Computed properties of VSn2O6 (C2/m)

This crystal was derived from MnO2 (C2/m) by replacing Mn by Sn, then replacing 33.3% of the Sn by V in an ordered pattern.

How was it computed?
Our DFT code relaxed the cell in r2SCAN, with our DFT code's soft PAW datasets, plane waves to 500 eV, Gaussian smearing of 0.1 eV. That geometry also served for G0W0@r2SCAN (VASP).

Computing times, on virtual CPUs of a shared AMD EPYC server
Method | k-points | One run
r2SCAN (our DFT code) | 10×7×10 | 1.7 min on 2 CPUs
LAK (VASP) | 10×7×10 | not given
r2SCAN+SOC (VASP) | 10×7×10 | not given
HSE06 (our DFT code) | 10×7×10 | 59 s on 16 CPUs
HISS (our DFT code) | 10×7×10 | 72 s on 16 CPUs
G0W0@r2SCAN (VASP) | 4×3×4 | not given
evGW0@r2SCAN (VASP) | 4×3×4 | not given
One run is the wall time to compute the 9-atom cell from scratch, at fixed geometry with those k-points, plus any analysis of its bands, orbitals and charges, which differs between methods.

The G0W0@r2SCAN k-mesh misses a band edge, which was reached by a step of 0.14 eV along the r2SCAN bands. Bulk VSn2O6 was computed with parallel spins. At its relaxed geometry under PBEsol, the lower of two antiparallel starts ends within 15 meV per magnetic atom, so the true order is left open.

Where are the atoms?
The crystal is monoclinic (C2/m). Its primitive cell in POSCAR format:
VSn2O6
1.0
0 3.1345 0
-0.2814 0 4.6653
7.2638 -1.5672 -0.1632
O V Sn
6 1 2
Direct
0.0901 0.3127 0.1802
0.9099 0.6873 0.8198
0.2314 0.7209 0.4628
0.7686 0.2791 0.5372
0.4401 0.1662 0.8801
0.5599 0.8338 0.1199
0 0 0
0.3442 0.4591 0.6884
0.6558 0.5409 0.3116

What is known of its stability?
At 0 K, PBEsol in our DFT code finds a vibration that is very soft or unstable, though the hybrid HISS in our DFT code finds no imaginary vibration at the zone centre. Its r2SCAN energy of mixing from SnO2 and VO2 in the C2/m structure is +37 meV/atom.

What does the calculation predict?
Method | Band gap (eV) | Formation energy (eV/atom) | Spin moment per atom (μB) | Volume per atom (Å³)
r2SCAN | 0.83 | −2.028 | 0.11 | 11.79
G0W0@r2SCAN | 1.87 | n/a | n/a | n/a

In r2SCAN the valence edge is mainly V d; the conduction edge is mainly V d. The self-consistent evGW0@r2SCAN in the program VASP gives a band gap of 2.28 eV. The hybrid HISS in our DFT code disagrees on the band gap, giving 4.24 eV. The hybrid HSE06 in our DFT code disagrees on the band gap, giving 2.96 eV. PBEsol+DMFT in the program w2dynamics has no result, as its self-consistent loop didn't settle.